Computed properties of HfV2O6 (P-3m1)

This crystal was derived from HfZr2O6 (P-3m1; itself made from ZrO2 by substitution) by replacing Zr by V.

How was it computed?
The geometry is from PBE (GPAW, 800 eV cutoff) under symmetry constraints. Values from the machine-learned potential MACE-MPA-0 follow a separate relaxation.

Computing times, on virtual CPUs of a shared server
Method | k-points | One run
PBE (GPAW) | 10×10×4 | 2.3 min on 4 CPUs
r2SCAN (VASP) | 10×10×4 | not given
MACE-MPA-0 | n/a | under 1 s on 1 CPU
One run is the wall time to compute the 9-atom cell from scratch, at fixed geometry with those k-points, plus any analysis of its bands, orbitals and charges, which differs between methods.

A machine-learned potential finds that this structure, once disturbed, distorts and gains at least 90 meV per atom. The density of states is a broadened average over interpolated bands, and can be 20% or more from the value at the Fermi level itself. PBE often misses the gap of magnetic compounds like this one. The spins were started parallel, and another order may lie lower.

Where are the atoms?
The crystal is trigonal (P-3m1). Its primitive cell in POSCAR format:
HfV2O6
1.0
3.4654 0 0
-1.7327 3.0011 0
0 0 8.4247
O V Hf
6 2 1
Direct
0 0 0.7697
0.3333 0.6667 0.5948
0.6667 0.3333 0.4052
0 0 0.2303
0.3333 0.6667 0.0784
0.6667 0.3333 0.9216
0.3333 0.6667 0.8459
0.6667 0.3333 0.1541
0 0 0.5

What does the calculation predict?
Formation energy (eV/atom): PBE gives −2.415
Spin moment per atom (μB): PBE gives 0.22
Volume per atom (Å³): PBE gives 9.74, MACE-MPA-0 gives 9.85
Bulk modulus (GPa): MACE-MPA-0 gives 244
Density of states at E_F (states/eV per atom): PBE gives 0.57

It has no band gap in PBE, and the states at the Fermi level are mainly V d.

What is known of its stability?
At 0 K, MACE-MPA-0 finds it unstable, with imaginary vibration in a supercell of 36 atoms (down to 168i cm⁻¹).